Relaxed structures: BaPdS3

In BaPdS3, every Pd atom was replaced by Ni or Pt. Each began in the structure of BaPdS3, and the atoms and the lattice relaxed within its symmetry.

BaNiS3 (P63/mmc), unstable to distortion according to a learned potential, relaxed in r2SCAN (our DFT code):
{"group": "P6_3/mmc", "cell": {"a": 6.608, "c": 5.739}, "sites": [["Ba", "2c", "1/3", "2/3", 0.25], ["Ni", "2a", 0, 0, 0], ["S", "6h", 0.1549, 0.3098, 0.75]]}

BaPtS3 (P63/mmc), unstable to distortion according to a learned potential, relaxed in PBEsol (VASP):
{"group": "P6_3/mmc", "cell": {"a": 6.542, "c": 6.145}, "sites": [["Ba", "2c", "1/3", "2/3", 0.25], ["Pt", "2a", 0, 0, 0], ["S", "6h", 0.1611, 0.3221, 0.75]]}

BaNiS3 (P63/mmc), held on the lattice of BaPdS3, relaxed in r2SCAN (our DFT code):
{"group": "P6_3/mmc", "cell": {"a": 6.681, "c": 6.025}, "sites": [["Ba", "2c", "1/3", "2/3", 0.25], ["Ni", "2a", 0, 0, 0], ["S", "6h", 0.1508, 0.3015, 0.75]]}

BaNiS3 (P63/mmc), held on the lattice of BaPdS3, relaxed in PBEsol (VASP):
{"group": "P6_3/mmc", "cell": {"a": 6.537, "c": 5.968}, "sites": [["Ba", "2c", "1/3", "2/3", 0.25], ["Ni", "2a", 0, 0, 0], ["S", "6h", 0.153, 0.3059, 0.75]]}
